BaAuGa2 (Cmcm)

This crystal was built from BaCuGa2 (Cmcm) by replacing Cu by Au.

How was it computed?
Structure relaxed by r2SCAN in a DFT program. Relaxed separately: the hybrid HSE06, PBEsol and the machine-learned potential PET-OMAD-S.

Computing times, on virtual CPUs of a shared AMD EPYC server
Method | k-points | One run
r2SCAN | 10×10×5 | 2.5 min on 1 CPU
PBEsol | 10×10×5 | 86 s on 1 CPU
r2SCAN+SOC | 10×10×5 | 3.5 min on 4 CPUs
HSE06 | 8×8×4 | 3.4 min on 8 CPUs
HSE12s | 8×8×4 | 65 s on 8 CPUs
PET-OMAD-S | n/a | under 1 s on 1 CPU
One run is the wall time to compute the 8-atom cell from scratch, at fixed geometry with those k-points, plus any analysis of its bands, orbitals and charges, which differs between methods.

HSE06 tends to make a metal's bands too wide and its moments too large, so a GGA is often nearer to measurement. The density of states is a broadened average over interpolated bands, and can be 20% or more from the value at the Fermi level itself.

Where are the atoms?
The crystal is orthorhombic, Cmcm (No. 63), with a = 4.359 Å, b = 12.475 Å, c = 7.296 Å. Its sites are Au 4c (0, 0.2226, 1/4); Ga 8f (0, 0.6689, 0.063); Ba 4c (0, 0.0531, 3/4).

What does the calculation predict?
Formation energy (eV/atom): r2SCAN gives −0.586, HSE06 gives −0.548, PBEsol gives −0.556, PET-OMAD-S gives −0.536
Volume per atom (Å³): r2SCAN gives 24.80, HSE06 gives 25.08, PBEsol gives 23.90, PET-OMAD-S gives 23.81
Bulk modulus (GPa): r2SCAN gives 53, HSE06 gives 48, PBEsol gives 53, PET-OMAD-S gives 49
Density of states at E_F (states/eV per atom): r2SCAN gives 0.39, HSE06 gives 0.41, PBEsol gives 0.40
Shear modulus (GPa): r2SCAN gives 22, HSE06 gives 22, PBEsol gives 22, PET-OMAD-S gives 19
Debye temperature from elasticity (K): r2SCAN gives 189, HSE06 gives 192, PBEsol gives 191, PET-OMAD-S gives 176
Highest phonon at Γ (cm⁻¹): HSE06 gives 172, PBEsol gives 181, PET-OMAD-S gives 177

It has no band gap in r2SCAN. It has none in HSE06 or HSE12s either.

What is known of its stability?
At 0 K, PBEsol finds no imaginary vibration at the zone centre.